Orthorhombic Y2Co3Ga9 from first principles

The starting structure is Materials Project mp-21625.

VASP relaxed the atoms and the lattice in PBE, with PBE PAW potentials (Co, Ga_d, Y_sv), a 520 eV cutoff, Gaussian smearing of 0.1 eV and 4×4×3 k-points along the computed cell's own vectors. The spins are collinear and spin–orbit coupling is left out, so no moment has an orbital part. An atom's moment is the part within a sphere round it, so the atoms' moments needn't add up to the cell's.

Computing times, on virtual CPUs of a shared server
Method | k-points | Work | Runs | Total CPU time
PBE (VASP) | 4×4×3 | 1 cell of 28 atoms, relaxed | 4 | 7.1 h
A total includes any relaxation, mostly from another method's geometry, and further runs for band edges, spin states, other properties or references, whose cells and meshes can differ.

The PBE formation energy is against the pure elements, each relaxed by the same method, and has no fitted corrections. In a test on known compounds, such values lay typically 0.05 eV per atom from measured enthalpies, and over 0.18 in one case of ten. It doesn't show whether the crystal is stable against other compounds.

Property | Method and value
Net spin moment of the 28-atom cell | PBE gives 0.00 μB
Formation energy | PBE gives −0.485 eV/atom
Volume | PBE gives 15.89 Å³ per atom

In PBE the state given has no atom with a moment of 0.1 μB or more, and no gap or one of under 0.1 eV. Its spins started with sizes of 2.5 μB on Co. The crystal was first relaxed from a start with parallel spins, and two other patterns of signs were then tried at that geometry. Both ended with much the same moments as the first. An order that wasn't tried may lie lower. The relaxation kept the symmetry of the atoms and their starting spins. Any distortions of under 0.02 Å were then averaged out.

The crystal is orthorhombic, Cmcm (No. 63), with a = 12.746 Å, b = 7.394 Å, c = 9.443 Å. These and the sites are of the conventional cell, and the computed one has 28 atoms.

Element | Site | Position | Spin moment in PBE (μB)
Co | 8e | 0.3292, 0, 0 | 0.00
Co | 4a | 0, 0, 0 | 0.00
Ga | 16h | 0.3330, 0.3329, 0.0715 | 0.00
Ga | 8f | 0, 0.3338, 0.0573 | 0.00
Ga | 4c | 0, 0.1213, 3/4 | 0.00
Ga | 8g | 0.3932, 0.0567, 1/4 | 0.00
Y | 8g | 0.1644, 0.1672, 1/4 | 0.00